Tetragonal Nb4GaGe from first principles

The starting structure is a calculated one from the Alexandria database (agm005877151).

We optimised the atoms and lattice with plane-wave r2SCAN in our DFT code, keeping the symmetry. We then ran the hybrid HSE06 (our DFT code) on the result. For comparison we relaxed it with PBEsol (our DFT code) and the machine-learned potential PET-OMAD-S.

Computing times, on virtual CPUs of a shared AMD EPYC server
Method | k-points | One run
r2SCAN (our DFT code) | 5×5×6 | 57 s on 1 CPU
r2SCAN (GPAW) | 5×5×6 | not given
PBEsol (our DFT code) | 5×5×6 | 30 s on 1 CPU
r2SCAN+SOC (our DFT code) | 5×5×6 | 46 s on 2 CPUs
HSE06 (our DFT code) | 5×5×6 | 54 s on 6 CPUs
PET-OMAD-S | n/a | under 1 s on 1 CPU
One run is the wall time to compute the 12-atom cell from scratch, at fixed geometry with those k-points, plus any analysis of its bands, orbitals and charges, which differs between methods.

HSE06 tends to make a metal's bands too wide and its moments too large, so a GGA is often nearer to measurement. The density of states is a broadened average over interpolated bands, and can be 20% or more from the value at the Fermi level itself.

Formation energy (eV/atom): r2SCAN gives −0.390, PBEsol gives −0.371, PET-OMAD-S gives −0.371
Volume per atom (Å³): r2SCAN gives 17.03, PBEsol gives 16.66, PET-OMAD-S gives 16.72
Bulk modulus (GPa): PBEsol gives 188, PET-OMAD-S gives 162
Density of states within 0.4 eV of E_F (states/eV per atom): r2SCAN gives 0.65, HSE06 gives 0.54, PBEsol gives 0.70
Shear modulus (GPa): PBEsol gives 99, PET-OMAD-S gives 83
Debye temperature from elasticity (K): PBEsol gives 441, PET-OMAD-S gives 406
Highest phonon at Γ (cm⁻¹): PBEsol gives 312, PET-OMAD-S gives 286

It has no band gap in r2SCAN, and the states at the Fermi level are mainly Nb d. It has none in HSE06 either.

At 0 K, PBEsol finds no imaginary vibration at the zone centre.

The crystal is tetragonal (P4/mcc). Its primitive cell in POSCAR format:
Nb4GaGe
1.0
6.2351 0 0
0 6.2351 0
0 0 5.2573
Ga Ge Nb
2 2 8
Direct
0 0 0.25
0 0 0.75
0.5 0.5 0.25
0.5 0.5 0.75
0.1584 0.344 0
0.8416 0.656 0
0.656 0.1584 0
0.344 0.8416 0
0.1584 0.656 0.5
0.8416 0.344 0.5
0.656 0.8416 0.5
0.344 0.1584 0.5